Hexagonal NiGa2Al6 from first principles

This crystal was derived from FeGa2Al6 (P-62m) by replacing Fe by Ni.

How was it computed?
The geometry is from r2SCAN (our DFT code, 500 eV cutoff) under symmetry constraints. Values from the hybrid HSE06 (our DFT code), PBEsol (our DFT code) and the machine-learned potential PET-OMat-S follow a separate relaxation.

Computing times, on virtual CPUs of a shared Intel Xeon server
Method | k-points | One run
r2SCAN (our DFT code) | 5×5×9 | 56 s on 1 CPU
PBEsol (our DFT code) | 5×5×9 | 37 s on 1 CPU
r2SCAN+SOC (VASP) | 5×5×9 | not given
r2SCAN+rVV10 (VASP) | 5×5×9 | not given
r2SCAN-L (VASP) | 5×5×9 | not given
HSE06 (our DFT code) | 5×5×9 | 88 s on 4 CPUs
PET-OMat-S | n/a | under 1 s on 1 CPU
One run is the wall time to compute the 9-atom cell from scratch, at fixed geometry with those k-points, plus any analysis of its bands, orbitals and charges, which differs between methods.

The properties listed below are for a state with no moment on Ni. HSE06 tends to make a metal's bands too wide and its moments too large, so a GGA is often nearer to measurement. The density of states is a broadened average over interpolated bands, and can be 20% or more from the value at the Fermi level itself.

Where are the atoms?
{"space_group": "P-62m (No. 189)", "abc_angstrom": [6.697, 6.697, 3.655], "angles": [90, 90, 120], "sites": [["Al", "3f", 0, 0.6317, 0], ["Al", "3g", 0, 0.2447, 0.5], ["Ni", "1a", 0, 0, 0], ["Ga", "2d", 0.3333, 0.6667, 0.5]]}

What does the calculation predict?
Property | r2SCAN | HSE06 | PBEsol | PET-OMat-S
Formation energy (eV/atom) | −0.161 | −0.193 | −0.190 | −0.166
Volume per atom (Å³) | 15.78 | 15.96 | 15.75 | 16.15
Bulk modulus (GPa) | n/a | 87 | 89 | 76
Density of states at E_F (states/eV per atom) | 0.20 | 0.18 | 0.23 | n/a
Highest phonon at Γ (cm⁻¹) | 330 | 326 | 323 | 313

It has no band gap in r2SCAN, and the states at the Fermi level are mainly Al p and Ga p. It has none in HSE06 either.

What is known of its stability?
At 0 K, r2SCAN finds no imaginary vibration at the zone centre.